Relaxed structures from a DFT study of Ti on Y's site in YOF (R-3m)

They can include metastable forms and reference structures, such as a clean host or a free molecule. Learned potentials proposed many of the starting structures, and made any amorphous part.

A periodic cell (F22O22TiY21, net moment 1 μB), relaxed in DD-RSH-CAM:
66
Lattice="7.5924 -6.5752 0 -7.5924 -2.1917 6.2998 -1.8981 -7.6711 -6.2998" pbc="T T T"
F 0.006 -8.789 -5.621
Y 3.792 -13.157 -4.596
Y -1.896 -9.863 -4.573
Y 1.9 -9.864 -4.552
O -1.901 -7.654 -4.089
O 1.935 -14.208 -3.968
O 3.788 -11.025 -3.979
O -0.013 -10.941 -3.969
O 1.873 -7.647 -3.993
O 0.008 -13.146 -2.282
O -5.715 -9.865 -2.331
O 1.925 -9.865 -2.322
O 5.684 -9.845 -2.325
O -1.895 -9.675 -2.309
O -3.619 -6.701 -2.268
O -0.174 -6.713 -2.273
Ti -1.893 -7.618 -2.074
Y 5.689 -7.661 -1.758
Y 3.829 -10.977 -1.731
Y -3.793 -10.918 -1.748
Y 0.001 -10.91 -1.731
Y -5.663 -7.691 -1.725
Y 1.884 -7.698 -1.733
Y -0.036 -4.397 -1.719
F 1.968 -12.064 -0.758
F -1.915 -11.97 -0.759
F 1.83 -5.51 -0.771
F -5.681 -12.034 -0.703
F -7.575 -8.778 -0.685
F 3.781 -8.795 -0.703
F -0.021 -2.203 -0.701
F -3.938 -8.866 -0.613
F 0.151 -8.862 -0.601
F -1.893 -5.34 -0.647
F -1.882 -14.188 0.649
F 0.002 -11.073 0.7
F -1.903 -7.655 0.686
F 5.667 -7.677 0.671
F -5.736 -7.624 0.699
F 1.961 -7.613 0.719
F -3.821 -4.373 0.729
F 0.048 -4.368 0.71
F 3.745 -4.384 0.67
F -3.794 -11.024 0.754
Y -1.9 -12.064 1.748
Y -7.585 -8.765 1.706
Y -3.783 -8.756 1.719
Y 3.788 -8.763 1.741
Y -0.016 -8.746 1.716
Y -1.899 -5.488 1.723
Y -5.706 -5.484 1.758
Y 1.901 -5.469 1.774
O -1.89 -9.859 2.279
O 1.873 -9.858 2.284
O -3.803 -6.576 2.3
O 0.005 -6.567 2.294
O -1.877 -3.273 2.306
O -7.599 -6.63 2.355
O -3.794 -8.775 4.004
O -0.013 -8.749 4.009
O -5.707 -5.471 4.003
O -1.906 -5.477 3.994
Y -3.802 -6.571 4.545
Y -0.004 -6.554 4.543
Y -5.709 -3.281 4.538
F -1.905 -7.655 5.63

A periodic cell (F22O22TiY21, charge -1, net moment 2 μB), relaxed in DD-RSH-CAM:
66
Lattice="7.5924 -6.5752 0 -7.5924 -2.1917 6.2998 -1.8981 -7.6711 -6.2998" pbc="T T T"
F 0.022 -8.794 -5.609
Y 3.822 -13.176 -4.515
Y 1.91 -9.875 -4.547
Y -1.894 -9.847 -4.522
O -1.895 -7.68 -4.053
O 0.013 -10.963 -3.991
O 3.808 -10.974 -3.991
O 1.906 -7.685 -4.001
O 0.004 -13.154 -2.284
O -5.704 -9.877 -2.301
O -1.897 -9.885 -2.3
O 1.907 -9.876 -2.3
O 5.692 -9.864 -2.294
O -3.809 -6.58 -2.289
O 0.018 -6.58 -2.293
Ti -1.897 -7.68 -1.78
Y 3.81 -10.999 -1.731
Y -3.776 -10.94 -1.744
Y -0.012 -10.935 -1.735
Y -5.661 -7.678 -1.728
Y 1.872 -7.683 -1.74
Y 5.688 -7.679 -1.736
Y -0.017 -4.426 -1.725
F -5.684 -12.066 -0.691
F -1.901 -12.056 -0.688
F 1.9 -12.054 -0.671
F -7.596 -8.787 -0.683
F -3.844 -8.808 -0.661
F 0.047 -8.804 -0.659
F 3.791 -8.781 -0.681
F 1.905 -5.485 -0.679
F -1.896 -5.433 -0.661
F -0.006 -2.188 -0.684
F -1.891 -14.23 0.687
F -3.789 -10.987 0.709
F -0.01 -10.987 0.71
F -5.706 -7.665 0.71
F -1.899 -7.676 0.722
F 1.91 -7.667 0.709
F 5.671 -7.688 0.692
F -3.811 -4.39 0.715
F 0.019 -4.387 0.71
F 3.797 -4.391 0.699
Y -3.79 -8.768 1.73
Y -0.018 -8.763 1.726
Y 3.79 -8.776 1.749
Y -1.896 -5.494 1.731
Y -1.899 -12.066 1.755
Y -7.611 -8.79 1.782
Y -5.707 -5.49 1.759
Y 1.909 -5.48 1.763
O -1.901 -9.87 2.303
O 1.882 -9.87 2.301
O -7.601 -6.583 2.317
O -3.801 -6.579 2.307
O 0.009 -6.579 2.304
O 3.799 -6.588 2.311
O -1.904 -3.295 2.298
O -3.796 -8.771 4.007
O -0.008 -8.769 4.003
O -5.696 -5.489 4.014
O -1.891 -5.491 4.002
Y -3.791 -6.582 4.562
Y 0.006 -6.579 4.564
Y -5.702 -3.295 4.562
F -1.894 -7.678 5.619
